Crystal record: HfScLiCuSn4 (Pmm2)

HfScLiCuSn4 was modelled from HfZrCu2Sn4 (P4mm) by making a 1 + 1 superlattice of Cu and Ag (100) planes, then replacing Ag by Li, then replacing Zr by Sc.

The geometry is from r2SCAN (VASP, 520 eV cutoff) under symmetry constraints. Values from PBEsol (GPAW) and the machine-learned potential PET-OMat-S follow a separate relaxation.

Computing times, on virtual CPUs of a shared Intel Xeon server
Method | k-points | One run
r2SCAN (VASP) | 10×10×4 | not given
PBEsol (GPAW) | 10×10×4 | 1.8 min on 8 CPUs
rSCAN (VASP) | 10×10×4 | not given
PET-OMat-S | n/a | under 1 s on 1 CPU
One run is the wall time to compute the 8-atom cell from scratch, at fixed geometry with those k-points, plus any analysis of its bands, orbitals and charges, which differs between methods.

Optical values are for the mean permittivity over polarisations, from direct transitions, broadened by 0.1 eV or more, and lack excitons, local fields and phonons. They have a k-mesh of their own (14×14×6), which can leave them a few per cent off. Free electrons have Gaussian fillings of 0.2 eV here, and an assumed damping of 0.1 eV. In tests on known metals, the reflectance of orange or red light was typically 5 points off, but up to 30 in coloured ones such as copper and gold. In tests on known crystals, the index and extinction at 193 nm were typically 0.1 off, and at times 0.6. The density of states is a broadened average over interpolated bands, and can be 20% or more from the value at the Fermi level itself.

data_HfScLiCuSn4
_symmetry_space_group_name_H-M 'Pmm2'
_symmetry_Int_Tables_number 25
_cell_length_a 4.187
_cell_length_b 4.217
_cell_length_c 9.231
_cell_angle_alpha 90
_cell_angle_beta 90
_cell_angle_gamma 90
loop_
_atom_site_label
_atom_site_fract_x
_atom_site_fract_y
_atom_site_fract_z
Li1 0 0.5 0.2454
Cu1 0.5 0 0.2408
Sc1 0.5 0.5 0.4973
Sn1 0 0 0.4133
Sn2 0.5 0.5 0.0691
Sn3 0 0.5 0.7523
Sn4 0.5 0 0.7524
Hf1 0 0 0.004

At 0 K, PET-OMat-S finds no imaginary vibration in a supercell of 32 atoms.

Property | r2SCAN | PBEsol | PET-OMat-S
Formation energy (eV/atom) | −0.327 | −0.388 | −0.328
Volume per atom (Å³) | 20.37 | 19.79 | 20.64
Reflectance at 589 nm (%) | 51.4 | 52.5 | n/a
Refractive index at 589 nm | 3.00 | 3.18 | n/a
Extinction coefficient at 193 nm | 2.44 | 2.45 | n/a
Bulk modulus (GPa) | n/a | n/a | 72
Density of states at E_F (states/eV per atom) | 0.45 | 0.51 | n/a

It has no band gap in r2SCAN, and the states at the Fermi level are mainly Sn p, Sc d and Hf d.